Relaxed structures: Hf4ZrSSe9

In Hf4ZrSSe9, every Zr atom was replaced by Ti or Sn. Each began in the structure of Hf4ZrSSe9, and the atoms and the lattice relaxed within its symmetry.

Hf4ZrSSe9 (Cm), relaxed in HSE06+D3 (VASP):
{"group": "Cm", "cell": {"a": 32.298, "b": 3.737, "c": 6.305, "beta": 90.16}, "sites": [["Hf", "2a", 0.0999, 0.5, 0.9967], ["Hf", "2a", 0.2002, 0, 0.9948], ["Hf", "2a", 0.3003, 0.5, 0.9975], ["Hf", "2a", 0.4007, 0, 0.0014], ["S", "2a", 0.4658, 0, 0.7803], ["Se", "2a", 0.0341, 0.5, 0.2479], ["Se", "2a", 0.0662, 0, 0.7492], ["Se", "2a", 0.1335, 0, 0.2422], ["Se", "2a", 0.1665, 0.5, 0.7489], ["Se", "2a", 0.2334, 0.5, 0.2424], ["Se", "2a", 0.2669, 0, 0.7498], ["Se", "2a", 0.3333, 0, 0.2453], ["Se", "2a", 0.3674, 0.5, 0.7535], ["Se", "2a", 0.4328, 0.5, 0.2525], ["Zr", "2a", 0.4993, 0.5, 0.9976]]}

Hf4TiSSe9 (Cm), relaxed in HSE06+D3 (VASP):
{"group": "Cm", "cell": {"a": 31.863, "b": 3.692, "c": 6.276, "beta": 90.03}, "sites": [["Hf", "2a", 0.097, 0.5, 0.9978], ["Hf", "2a", 0.1989, 0, 0.9964], ["Hf", "2a", 0.3006, 0.5, 0.9941], ["Hf", "2a", 0.4024, 0, 0.9987], ["S", "2a", 0.0301, 0.5, 0.7901], ["Se", "2a", 0.064, 0, 0.2501], ["Se", "2a", 0.1309, 0, 0.7481], ["Se", "2a", 0.1653, 0.5, 0.2464], ["Se", "2a", 0.2329, 0.5, 0.7466], ["Se", "2a", 0.2668, 0, 0.2437], ["Se", "2a", 0.335, 0, 0.7462], ["Se", "2a", 0.368, 0.5, 0.246], ["Se", "2a", 0.4376, 0.5, 0.7531], ["Se", "2a", 0.4695, 0, 0.2425], ["Ti", "2a", 0.0009, 0, 0]]}

Hf4TiSSe9 (Cm), relaxed in rev-vdW-DF2 (VASP):
{"group": "Cm", "cell": {"a": 31.862, "b": 3.685, "c": 6.117, "beta": 90.03}, "sites": [["Hf", "2a", 0.0968, 0.5, 0.9991], ["Hf", "2a", 0.1989, 0, 0.998], ["Hf", "2a", 0.3007, 0.5, 0.995], ["Hf", "2a", 0.4026, 0, 0.9976], ["S", "2a", 0.0305, 0.5, 0.7787], ["Se", "2a", 0.0639, 0, 0.2619], ["Se", "2a", 0.1311, 0, 0.739], ["Se", "2a", 0.1652, 0.5, 0.2586], ["Se", "2a", 0.2329, 0.5, 0.7373], ["Se", "2a", 0.2668, 0, 0.2558], ["Se", "2a", 0.3349, 0, 0.7359], ["Se", "2a", 0.3682, 0.5, 0.2563], ["Se", "2a", 0.4373, 0.5, 0.7395], ["Se", "2a", 0.4694, 0, 0.2516], ["Ti", "2a", 0.0009, 0, 0.9958]]}

Hf4TiSSe9 (Cm), relaxed in r2SCAN+D3(BJ) (VASP):
{"group": "Cm", "cell": {"a": 31.957, "b": 3.696, "c": 6.149, "beta": 90.04}, "sites": [["Hf", "2a", 0.0969, 0.5, 0.9992], ["Hf", "2a", 0.1989, 0, 0.9976], ["Hf", "2a", 0.3006, 0.5, 0.9946], ["Hf", "2a", 0.4025, 0, 0.9975], ["S", "2a", 0.0306, 0.5, 0.7835], ["Se", "2a", 0.064, 0, 0.2563], ["Se", "2a", 0.131, 0, 0.7449], ["Se", "2a", 0.1653, 0.5, 0.2524], ["Se", "2a", 0.2329, 0.5, 0.7429], ["Se", "2a", 0.2668, 0, 0.2493], ["Se", "2a", 0.3349, 0, 0.7415], ["Se", "2a", 0.3681, 0.5, 0.2501], ["Se", "2a", 0.4373, 0.5, 0.746], ["Se", "2a", 0.4693, 0, 0.2467], ["Ti", "2a", 0.0009, 0, 0.9975]]}

Hf4SnSSe9 (Cm), relaxed in rev-vdW-DF2 (VASP):
{"group": "Cm", "cell": {"a": 32.523, "b": 3.744, "c": 6.16, "beta": 90.73}, "sites": [["Hf", "2a", 0.1019, 0.5, 0.9747], ["Hf", "2a", 0.2006, 0, 0.9927], ["Hf", "2a", 0.3002, 0.5, 0.9998], ["Hf", "2a", 0.3994, 0, 0.017], ["S", "2a", 0.4634, 0, 0.7752], ["Se", "2a", 0.0367, 0.5, 0.2524], ["Se", "2a", 0.0661, 0, 0.7289], ["Se", "2a", 0.1338, 0, 0.2401], ["Se", "2a", 0.1681, 0.5, 0.7296], ["Se", "2a", 0.2332, 0.5, 0.2509], ["Se", "2a", 0.267, 0, 0.7412], ["Se", "2a", 0.332, 0, 0.2622], ["Se", "2a", 0.367, 0.5, 0.7534], ["Se", "2a", 0.4317, 0.5, 0.2763], ["Sn", "2a", 0.4989, 0.5, 0.0055]]}

Hf4SnSSe9 (Cm), relaxed in r2SCAN+D3(BJ) (VASP):
{"group": "Cm", "cell": {"a": 32.501, "b": 3.745, "c": 6.204, "beta": 90.59}, "sites": [["Hf", "2a", 0.1012, 0.5, 0.9782], ["Hf", "2a", 0.2004, 0, 0.9922], ["Hf", "2a", 0.3003, 0.5, 0.9988], ["Hf", "2a", 0.3998, 0, 0.0144], ["S", "2a", 0.4646, 0, 0.7809], ["Se", "2a", 0.0358, 0.5, 0.2487], ["Se", "2a", 0.0655, 0, 0.737], ["Se", "2a", 0.1335, 0, 0.2354], ["Se", "2a", 0.1675, 0.5, 0.7364], ["Se", "2a", 0.2332, 0.5, 0.2442], ["Se", "2a", 0.2671, 0, 0.7463], ["Se", "2a", 0.3324, 0, 0.2547], ["Se", "2a", 0.3674, 0.5, 0.7577], ["Se", "2a", 0.4323, 0.5, 0.2686], ["Sn", "2a", 0.4991, 0.5, 0.0065]]}
